Na5Cl3Br2 (C2/m)

The starting structure is that of NaCl (Fm-3m), with 2/5 of the Cl replaced by Br in one ordered arrangement.

Method
Structure relaxed by PBEsol in the program VASP. Also run on that structure: the hybrid HSE06@PBE (GPAW). Relaxed separately: the machine-learned potential MACE-MPA-0+D3(BJ).

The formation energy's elemental references include the Br2 molecule.

Structure
data_Na5Cl3Br2
_symmetry_space_group_name_H-M 'C2/m'
_symmetry_Int_Tables_number 12
_cell_length_a 12.788
_cell_length_b 5.739
_cell_length_c 9.05
_cell_angle_alpha 90
_cell_angle_beta 134.93
_cell_angle_gamma 90
loop_
_atom_site_label
_atom_site_fract_x
_atom_site_fract_y
_atom_site_fract_z
Na1 0.1047 0 0.8172
Na2 0.3044 0 0.3961
Na3 0 0.5 0
Cl1 0 0 0
Cl2 0.4002 0 0.1975
Br1 0.1978 0 0.5984

Properties
Property | Method and value
Band gap (eV) | PBEsol gives 4.48, HSE06@PBE gives 5.80
Formation energy (eV/atom) | PBEsol gives −1.766, MACE-MPA-0+D3(BJ) gives −1.954
Volume per atom (Å³) | PBEsol gives 23.51, MACE-MPA-0+D3(BJ) gives 23.43
Mean static permittivity | PBEsol gives 6.4
Bulk modulus (GPa) | PBEsol gives 25, MACE-MPA-0+D3(BJ) gives 23
Harmonic-mean electron mass (m_e) | PBEsol gives 0.353
Mean electronic permittivity | PBEsol gives 2.72
Shear modulus (GPa) | PBEsol gives 14, MACE-MPA-0+D3(BJ) gives 15

In PBEsol the gap is direct; the valence edge is mainly Br p; the conduction edge is mainly Na s, Cl s and Br s.

Stability
At 0 K, PBEsol finds no imaginary vibration at the zone centre.

Computing times, on virtual CPUs of a shared server
Method | k-points | One run
PBEsol (VASP) | 5×5×4 | not given
HSE06@PBE (GPAW) | 3×3×2 | 4.3 min on 2 CPUs
MACE-MPA-0+D3(BJ) | n/a | under 1 s on 1 CPU
One run is the wall time to compute the 10-atom cell from scratch, at fixed geometry with those k-points, plus any analysis of its bands, orbitals and charges, which differs between methods.